Relaxed structures: TaMoCN

One point defect at a time was put into TaMoCN: Ta-on-Mo antisite; O interstitial. The perfect cell has 32 atoms. Its lattice was held, and the atoms relaxed.

TaMoCN (P-3m1), relaxed in PBEsol (VASP):
{"group": "P-3m1", "cell": {"a": 2.91, "c": 11.496}, "sites": [["C", "2d", "1/3", "2/3", 0.1304], ["Mo", "2c", 0, 0, 0.2489], ["N", "2d", "1/3", "2/3", 0.6218], ["Ta", "1a", 0, 0, 0], ["Ta", "1b", 0, 0, 0.5]]}

TaMoCN (P-3m1), relaxed in r2SCAN+rVV10 (VASP):
{"group": "P-3m1", "cell": {"a": 2.929, "c": 11.522}, "sites": [["C", "2d", "1/3", "2/3", 0.1302], ["Mo", "2c", 0, 0, 0.2481], ["N", "2d", "1/3", "2/3", 0.6205], ["Ta", "1a", 0, 0, 0], ["Ta", "1b", 0, 0, 0.5]]}

A neutral Ta-on-Mo antisite in TaMoCN (P-3m1), 32-atom cell, relaxed in r2SCAN (VASP):
{"group": "P3m1", "cell": {"a": 5.87, "c": 11.532}, "sites": [["C", "1b", "1/3", "2/3", 0.128], ["C", "1c", "2/3", "1/3", 0.8683], ["C", "3d", 0.1664, 0.3327, 0.8706], ["C", "3d", 0.337, 0.1685, 0.1292], ["Mo", "1a", 0, 0, 0.752], ["Mo", "3d", 0.0042, 0.5021, 0.2473], ["Mo", "3d", 0.0051, 0.5026, 0.7524], ["N", "1b", "1/3", "2/3", 0.6187], ["N", "1c", "2/3", "1/3", 0.3797], ["N", "3d", 0.1659, 0.3318, 0.3798], ["N", "3d", 0.3342, 0.1671, 0.621], ["Ta", "1a", 0, 0, 0.2501], ["Ta", "1a", 0, 0, 0.5025], ["Ta", "1a", 0, 0, 0.9998], ["Ta", "3d", 0.5007, 0.0015, 0.9996], ["Ta", "3d", 0.5018, 0.0036, 0.5005]]}

A neutral Ta-on-Mo antisite in TaMoCN (P-3m1), 32-atom cell, relaxed in PBEsol (VASP):
{"group": "P3m1", "cell": {"a": 5.82, "c": 11.496}, "sites": [["C", "1b", "1/3", "2/3", 0.1295], ["C", "1c", "2/3", "1/3", 0.8687], ["C", "3d", 0.1665, 0.333, 0.8697], ["C", "3d", 0.3377, 0.1688, 0.1291], ["Mo", "1a", 0, 0, 0.7511], ["Mo", "3d", 0.0009, 0.5005, 0.2482], ["Mo", "3d", 0.0022, 0.5011, 0.7513], ["N", "1b", "1/3", "2/3", 0.6214], ["N", "1c", "2/3", "1/3", 0.3788], ["N", "3d", 0.1664, 0.3328, 0.3784], ["N", "3d", 0.334, 0.167, 0.6225], ["Ta", "1a", 0, 0, 0.2508], ["Ta", "1a", 0, 0, 0.5022], ["Ta", "1a", 0, 0, 0.9997], ["Ta", "3d", 0.5003, 0.0005, 0.9996], ["Ta", "3d", 0.5008, 0.0017, 0.5005]]}

A neutral Ta-on-Mo antisite in TaMoCN (P-3m1), 32-atom cell, relaxed in r2SCAN+rVV10 (VASP):
{"group": "P3m1", "cell": {"a": 5.857, "c": 11.522}, "sites": [["C", "1b", "1/3", "2/3", 0.1281], ["C", "1c", "2/3", "1/3", 0.8681], ["C", "3d", 0.1664, 0.3327, 0.8704], ["C", "3d", 0.3373, 0.1686, 0.1293], ["Mo", "1a", 0, 0, 0.7518], ["Mo", "3d", 0.0043, 0.5021, 0.2474], ["Mo", "3d", 0.0049, 0.5024, 0.7522], ["N", "1b", "1/3", "2/3", 0.6191], ["N", "1c", "2/3", "1/3", 0.3792], ["N", "3d", 0.166, 0.332, 0.3795], ["N", "3d", 0.3342, 0.1671, 0.6215], ["Ta", "1a", 0, 0, 0.2502], ["Ta", "1a", 0, 0, 0.5025], ["Ta", "1a", 0, 0, 0.9998], ["Ta", "3d", 0.5008, 0.0015, 0.9996], ["Ta", "3d", 0.5018, 0.0036, 0.5004]]}

A neutral O interstitial in TaMoCN (P-3m1), 32-atom cell, relaxed in r2SCAN (VASP):
{"group": "P3m1", "cell": {"a": 5.87, "c": 11.532}, "sites": [["C", "1a", 0, 0, 0.1807], ["C", "1b", "1/3", "2/3", 0.8593], ["C", "3d", 0.0006, 0.5003, 0.1308], ["C", "3d", 0.3374, 0.1687, 0.8685], ["Mo", "1c", "2/3", "1/3", 0.2509], ["Mo", "1c", "2/3", "1/3", 0.7507], ["Mo", "3d", 0.1595, 0.3191, 0.7502], ["Mo", "3d", 0.1804, 0.3609, 0.2561], ["N", "1a", 0, 0, 0.6215], ["N", "1b", "1/3", "2/3", 0.3901], ["N", "3d", 0.0001, 0.5001, 0.6208], ["N", "3d", 0.3355, 0.1677, 0.3826], ["O", "1a", 0, 0, 0.0634], ["Ta", "1c", "2/3", "1/3", 0.5018], ["Ta", "1c", "2/3", "1/3", 0.9989], ["Ta", "3d", 0.1651, 0.3302, 0.503], ["Ta", "3d", 0.1799, 0.3598, 0.9923]]}

A neutral O interstitial in TaMoCN (P-3m1), 32-atom cell, relaxed in PBEsol (VASP):
{"group": "P3m1", "cell": {"a": 5.82, "c": 11.496}, "sites": [["C", "1a", 0, 0, 0.1818], ["C", "1b", "1/3", "2/3", 0.8601], ["C", "3d", 0.0013, 0.5007, 0.1308], ["C", "3d", 0.3365, 0.1682, 0.8678], ["Mo", "1c", "2/3", "1/3", 0.2514], ["Mo", "1c", "2/3", "1/3", 0.7503], ["Mo", "3d", 0.1625, 0.3249, 0.749], ["Mo", "3d", 0.1799, 0.3597, 0.2572], ["N", "1a", 0, 0, 0.623], ["N", "1b", "1/3", "2/3", 0.3885], ["N", "3d", 0.0001, 0.5001, 0.6221], ["N", "3d", 0.3355, 0.1677, 0.3809], ["O", "1a", 0, 0, 0.0658], ["Ta", "1c", "2/3", "1/3", 0.5016], ["Ta", "1c", "2/3", "1/3", 0.9992], ["Ta", "3d", 0.1651, 0.3303, 0.5029], ["Ta", "3d", 0.1784, 0.3568, 0.9923]]}

A neutral O interstitial in TaMoCN (P-3m1), 32-atom cell, relaxed in r2SCAN+rVV10 (VASP):
{"group": "P3m1", "cell": {"a": 5.857, "c": 11.522}, "sites": [["C", "1a", 0, 0, 0.1808], ["C", "1b", "1/3", "2/3", 0.8592], ["C", "3d", 0.0006, 0.5003, 0.131], ["C", "3d", 0.3373, 0.1686, 0.8683], ["Mo", "1c", "2/3", "1/3", 0.2511], ["Mo", "1c", "2/3", "1/3", 0.7507], ["Mo", "3d", 0.1601, 0.3201, 0.75], ["Mo", "3d", 0.1803, 0.3606, 0.2562], ["N", "1a", 0, 0, 0.6219], ["N", "1b", "1/3", "2/3", 0.3899], ["N", "3d", 0.0003, 0.5001, 0.6212], ["N", "3d", 0.3355, 0.1677, 0.3822], ["O", "1a", 0, 0, 0.0636], ["Ta", "1c", "2/3", "1/3", 0.5018], ["Ta", "1c", "2/3", "1/3", 0.999], ["Ta", "3d", 0.165, 0.33, 0.503], ["Ta", "3d", 0.1797, 0.3594, 0.9924]]}
